Relaxed structures: TaMoCo2

Shear strain was applied to TaMoCo2 between [001] and [100]. The strain is the decrease of the right angle between them, in hundredths of a radian. Indices refer to the conventional cell of the ordered crystal (Cmmm). On the tetragonal axes of the simpler crystal in which Mo and Ta aren't told apart, [001] is of the type <100> and [100] is of the type <100>. Only the atoms relaxed in the strained cells.

TaMoCo2 (Cmmm), +1.2% shear strain between [001] and [100], relaxed in PBEsol (VASP):
{"group": "C2/m", "cell": {"a": 5.348, "b": 7.248, "c": 2.693, "beta": 90.69}, "sites": [["Co", "4e", 0.25, 0.25, 0], ["Mo", "2d", 0, 0.5, 0.5], ["Ta", "2c", 0, 0, 0.5]]}

TaMoCo2 (Cmmm), +2.4% shear strain between [001] and [100], relaxed in PBEsol (VASP):
{"group": "C2/m", "cell": {"a": 5.348, "b": 7.248, "c": 2.693, "beta": 91.38}, "sites": [["Co", "4e", 0.25, 0.25, 0], ["Mo", "2d", 0, 0.5, 0.5], ["Ta", "2c", 0, 0, 0.5]]}

TaMoCo2 (Cmmm), +3.6% shear strain between [001] and [100], relaxed in PBEsol (VASP):
{"group": "C2/m", "cell": {"a": 5.349, "b": 7.248, "c": 2.693, "beta": 92.06}, "sites": [["Co", "4e", 0.25, 0.25, 0], ["Mo", "2d", 0, 0.5, 0.5], ["Ta", "2c", 0, 0, 0.5]]}
